Magnetic moments of Li2Ni2TiO5 (C2)

The starting structure is Materials Project mp-770852.

VASP relaxed the atoms and the lattice in PBE+U, with PBE PAW potentials (Li_sv, O, Ti_pv, Ni_pv), a 520 eV cutoff, Gaussian smearing of 0.05 eV, U = 6.2 eV on Ni d and 5×5×5 k-points along the computed cell's own vectors. r2SCAN was run once at that geometry, with no U, from the same starting spins. The spins are collinear and spin–orbit coupling is left out, so no moment has an orbital part. An atom's moment is the part within a sphere round it, so the atoms' moments needn't add up to the cell's. In a test, such moments on V to Ni lay typically 0.2 to 0.4 μB from measured ordered moments. In a test, a search of spin orders like the one below ended with antiparallel spins for three in four known antiferromagnets, and with parallel ones for seven in eight ferromagnets.

Computing times, on virtual CPUs of a shared server
Method | k-points | Work | Runs | Total CPU time
PBE+U (VASP) | 5×5×5 | 1 cell of 20 atoms, relaxed | 6 | 3.3 h
r2SCAN (VASP) | 5×5×5 | 1 cell of 20 atoms, fixed geometry | 1 | 59 min
A total includes any relaxation, mostly from another method's geometry, and further runs for band edges, spin states, other properties or references, whose cells and meshes can differ.

The PBE+U formation energy is against the pure elements, each relaxed by the same method but with no U on Ni. It includes the fitted corrections of Wang et al. (2021) that the Materials Project uses: −0.687 eV for each O and −2.541 eV for each Ni. In a test on known compounds, such values lay typically 0.05 eV per atom from measured enthalpies, and over 0.18 in one case of ten. It doesn't show whether the crystal is stable against other compounds.

The crystal is monoclinic (C2). Its 20-atom cell in JSON:
{"lattice_angstrom": [[2.5794, -7.2718, -0.0055], [2.5794, 7.2718, -0.0055], [-1.8903, 0.0, 4.8338]], "species": ["Li", "Li", "Li", "Li", "O", "O", "O", "O", "O", "O", "O", "O", "O", "O", "Ti", "Ti", "Ni", "Ni", "Ni", "Ni"], "fractional": [[0.6985, 0.3015, 0.0], [0.7979, 0.2021, 0.5], [0.1031, 0.8969, 0.0], [0.4, 0.6, 0.5], [0.8538, 0.6471, 0.2648], [0.9724, 0.5725, 0.7271], [0.6674, 0.8649, 0.2281], [0.4275, 0.0276, 0.2729], [0.3529, 0.1462, 0.7352], [0.7522, 0.7637, 0.7579], [0.5467, 0.9477, 0.7552], [0.2363, 0.2478, 0.2421], [0.0523, 0.4533, 0.2448], [0.1351, 0.3326, 0.7719], [0.9009, 0.0991, 0.0], [0.2016, 0.7984, 0.5], [0.6003, 0.3997, 0.5], [0.2978, 0.7022, 0.0], [0.5041, 0.4959, 0.0], [0.9991, 0.0009, 0.5]]}

Spin moments in μB, in the same order of atoms:
PBE+U: 0.00 0.00 0.00 0.00 0.04 0.00 −0.03 0.00 0.04 0.02 −0.03 0.02 −0.03 −0.03 0.02 −0.02 1.76 −1.74 −1.76 1.74
r2SCAN: 0.00 0.00 0.00 0.00 0.07 0.01 −0.05 0.01 0.07 0.03 −0.05 0.03 −0.05 −0.05 0.03 −0.03 1.62 −1.59 −1.63 1.60

Property | Method and value
Net spin moment of the 20-atom cell | PBE+U gives 0.00 μB, r2SCAN gives 0.00 μB
Formation energy | PBE+U gives −2.265 eV/atom
Volume | PBE+U gives 9.06 Å³ per atom

In PBE+U the state given has antiparallel spins that cancel, and a gap at the computed k-points. Its spins started with sizes of 3 μB on Ni. The crystal was first relaxed from a start with parallel spins, and two other patterns of signs were then tried at that geometry. The lower lay 37 meV per atom of Ni below the first state, so it was relaxed in its turn and is the one given. The first had parallel spins, with a net moment of 8.00 μB for this cell. An order that wasn't tried may lie lower. The relaxation kept the symmetry of the atoms and their starting spins. Any distortions of under 0.02 Å were then averaged out.